Relaxed structures: TiH2

Hydrostatic pressure was applied to TiH2. The atoms and the lattice relaxed at each pressure.

TiH2 (Fm-3m), relaxed in SCAN (GPAW):
{"group": "Fm-3m", "cell": {"a": 4.397}, "sites": [["H", "8c", 0.25, 0.25, 0.25], ["Ti", "4a", 0, 0, 0]]}

TiH2 (Fm-3m), at 1.5 GPa, relaxed in r2SCAN (VASP):
{"group": "Fm-3m", "cell": {"a": 4.395}, "sites": [["H", "8c", 0.25, 0.25, 0.25], ["Ti", "4a", 0, 0, 0]]}

TiH2 (Fm-3m), at 1.5 GPa, relaxed in PBEsol (VASP):
{"group": "Fm-3m", "cell": {"a": 4.362}, "sites": [["H", "8c", 0.25, 0.25, 0.25], ["Ti", "4a", 0, 0, 0]]}

TiH2 (Fm-3m), at 1.5 GPa, relaxed in SCAN (GPAW):
{"group": "Fm-3m", "cell": {"a": 4.382}, "sites": [["H", "8c", 0.25, 0.25, 0.25], ["Ti", "4a", 0, 0, 0]]}

TiH2 (Fm-3m), at 3 GPa, relaxed in r2SCAN (VASP):
{"group": "Fm-3m", "cell": {"a": 4.381}, "sites": [["H", "8c", 0.25, 0.25, 0.25], ["Ti", "4a", 0, 0, 0]]}

TiH2 (Fm-3m), at 3 GPa, relaxed in PBEsol (VASP):
{"group": "Fm-3m", "cell": {"a": 4.348}, "sites": [["H", "8c", 0.25, 0.25, 0.25], ["Ti", "4a", 0, 0, 0]]}

TiH2 (Fm-3m), at 3 GPa, relaxed in SCAN (GPAW):
{"group": "Fm-3m", "cell": {"a": 4.369}, "sites": [["H", "8c", 0.25, 0.25, 0.25], ["Ti", "4a", 0, 0, 0]]}

TiH2 (Fm-3m), at 4.5 GPa, relaxed in r2SCAN (VASP):
{"group": "Fm-3m", "cell": {"a": 4.367}, "sites": [["H", "8c", 0.25, 0.25, 0.25], ["Ti", "4a", 0, 0, 0]]}

TiH2 (Fm-3m), at 4.5 GPa, relaxed in PBEsol (VASP):
{"group": "Fm-3m", "cell": {"a": 4.335}, "sites": [["H", "8c", 0.25, 0.25, 0.25], ["Ti", "4a", 0, 0, 0]]}

TiH2 (Fm-3m), at 4.5 GPa, relaxed in SCAN (GPAW):
{"group": "Fm-3m", "cell": {"a": 4.356}, "sites": [["H", "8c", 0.25, 0.25, 0.25], ["Ti", "4a", 0, 0, 0]]}

TiH2 (Fm-3m), at 6 GPa, relaxed in r2SCAN (VASP):
{"group": "Fm-3m", "cell": {"a": 4.355}, "sites": [["H", "8c", 0.25, 0.25, 0.25], ["Ti", "4a", 0, 0, 0]]}

TiH2 (Fm-3m), at 6 GPa, relaxed in SCAN (GPAW):
{"group": "Fm-3m", "cell": {"a": 4.343}, "sites": [["H", "8c", 0.25, 0.25, 0.25], ["Ti", "4a", 0, 0, 0]]}
